Relaxed structures: Sc2In2AlN5

In Sc2In2AlN5, every In atom was replaced by Ga or Y. Each began in the structure of Sc2In2AlN5, and the atoms and the lattice relaxed within its symmetry.

Sc2Y2AlN5 (R3m), held on the lattice of Sc2In2AlN5, relaxed in PBEsol (VASP):
{"group": "R3m", "cell": {"a": 3.163, "c": 38.674}, "sites": [["Al", "3a", 0, 0, 0.2033], ["N", "3a", 0, 0, 0.102], ["N", "3a", 0, 0, 0.2964], ["N", "3a", 0, 0, 0.5089], ["N", "3a", 0, 0, 0.6948], ["N", "3a", 0, 0, 0.8982], ["Sc", "3a", 0, 0, 0.597], ["Sc", "3a", 0, 0, 0.9954], ["Y", "3a", 0, 0, 0.3982], ["Y", "3a", 0, 0, 0.8056]]}
